Relaxed structures: Ga3AlN2As2

In Ga3AlN2As2, one As atom in 8 (next to 1 Al and 3 Ga) was replaced by Si or Se. All runs used one cell of 32 atoms, in which the atoms and the lattice relaxed.

Si substituting for As (next to 1 Al and 3 Ga) in Ga3AlN2As2 (P3m1), 1 in 8, relaxed in PBEsol (VASP):
{"group": "P3m1", "cell": {"a": 7.028, "c": 12.125}, "sites": [["Al", "1c", "2/3", "1/3", 0.2734], ["Al", "3d", 0.1675, 0.3349, 0.2737], ["As", "1c", "2/3", "1/3", 0.5656], ["As", "3d", 0.166, 0.3319, 0.5671], ["As", "3d", 0.1691, 0.3382, 0.0691], ["Ga", "1a", 0, 0, 0.4709], ["Ga", "1a", 0, 0, 0.9771], ["Ga", "1c", "2/3", "1/3", 0.7708], ["Ga", "3d", 0.0016, 0.5008, 0.4725], ["Ga", "3d", 0.1665, 0.3331, 0.772], ["Ga", "3d", 0.5057, 0.0115, 0.9721], ["N", "1a", 0, 0, 0.309], ["N", "1a", 0, 0, 0.8148], ["N", "3d", 0.0012, 0.5006, 0.8111], ["N", "3d", 0.0029, 0.5015, 0.311], ["Si", "1c", "2/3", "1/3", 0.0727]]}

Se substituting for As (next to 1 Al and 3 Ga) in Ga3AlN2As2 (P3m1), 1 in 8, relaxed in PBEsol (VASP):
{"group": "P3m1", "cell": {"a": 7.128, "c": 11.974}, "sites": [["Al", "1c", "2/3", "1/3", 0.2812], ["Al", "3d", 0.1658, 0.3316, 0.2761], ["As", "1c", "2/3", "1/3", 0.5646], ["As", "3d", 0.1638, 0.3275, 0.0692], ["As", "3d", 0.1671, 0.3342, 0.5637], ["Ga", "1a", 0, 0, 0.4743], ["Ga", "1a", 0, 0, 0.9719], ["Ga", "1c", "2/3", "1/3", 0.7716], ["Ga", "3d", 0.0131, 0.5065, 0.9749], ["Ga", "3d", 0.1661, 0.3322, 0.7703], ["Ga", "3d", 0.5003, 0.0006, 0.4735], ["N", "1a", 0, 0, 0.3097], ["N", "1a", 0, 0, 0.8098], ["N", "3d", 0.5008, 0.0015, 0.8132], ["N", "3d", 0.5014, 0.0027, 0.3083], ["Se", "1c", "2/3", "1/3", 0.0692]]}
